Relaxed structures: Ge2Sb2O5

In Ge2Sb2O5, every Ge atom was replaced by Sn or Pb. Each began in the structure of Ge2Sb2O5, and the atoms and the lattice relaxed within its symmetry.

Sn2Sb2O5 (P-3m1), held on the lattice of Ge2Sb2O5, relaxed in rVV10:
{"group": "P-3m1", "cell": {"a": 3.501, "c": 12.911}, "sites": [["O", "1a", 0, 0, 0], ["O", "2d", "1/3", "2/3", 0.2263], ["O", "2d", "1/3", "2/3", 0.5797], ["Sb", "2c", 0, 0, 0.3512], ["Sn", "2d", "1/3", "2/3", 0.8834]]}
